Computed properties of La2Zn3Si (Fmmm)

La2Zn3Si was modelled from Sc2Zn3Si (Fmmm) by replacing Sc by La.

Structure relaxed by r2SCAN in our DFT code. Relaxed separately: the hybrid HSE06 (our DFT code), PBEsol (our DFT code) and the machine-learned potential PET-OMAD-S.

Computing times, on virtual CPUs of a shared AMD EPYC server
Method | k-points | One run
r2SCAN (our DFT code) | 6×6×6 | 84 s on 1 CPU
r2SCAN (VASP) | 6×6×6 | not given
PBEsol (our DFT code) | 6×6×6 | 68 s on 1 CPU
r2SCAN+SOC (our DFT code) | 6×6×6 | 89 s on 4 CPUs
HSE06 (our DFT code) | 6×6×6 | 68 s on 8 CPUs
HISS (our DFT code) | 6×6×6 | 78 s on 8 CPUs
PET-OMAD-S | n/a | under 1 s on 1 CPU
One run is the wall time to compute the 12-atom cell from scratch, at fixed geometry with those k-points, plus any analysis of its bands, orbitals and charges, which differs between methods.

HSE06 tends to make a metal's bands too wide and its moments too large, so a GGA is often nearer to measurement. The density of states is a broadened average over interpolated bands, and can be 20% or more from the value at the Fermi level itself.

Property | Method and value
Formation energy (eV/atom) | r2SCAN gives −0.532, HSE06 gives −0.531, PBEsol gives −0.479, PET-OMAD-S gives −0.469
Volume per atom (Å³) | r2SCAN gives 22.73, HSE06 gives 22.90, PBEsol gives 21.76, PET-OMAD-S gives 21.52
Density of states within 0.4 eV of E_F (states/eV per atom) | r2SCAN gives 0.73, HSE06 gives 0.57, PBEsol gives 0.73
Highest phonon at Γ (cm⁻¹) | PBEsol gives 297, PET-OMAD-S gives 266

It has no band gap in r2SCAN. It has none in HSE06 or HISS either.

At 0 K, PBEsol finds it unstable, with imaginary vibration at the zone centre (down to 41i cm⁻¹).

The crystal is orthorhombic (Fmmm). Its primitive cell in fractional coordinates:
a, b, c = 8.791, 8.624, 5.999 Å; α, β, γ = 71.36°, 68.35°, 40.28°
Si 0.3339 0.3339 0.6661
Si 0.6661 0.6661 0.3339
La 0.25 0.25 0.25
La 0.75 0.75 0.75
La 0.7574 0.2426 0.2426
La 0.2426 0.7574 0.7574
Zn 0.1689 0.1689 0.8311
Zn 0.8311 0.8311 0.1689
Zn 0.661 0.1713 0.8287
Zn 0.339 0.8287 0.1713
Zn 0.1713 0.661 0.339
Zn 0.8287 0.339 0.661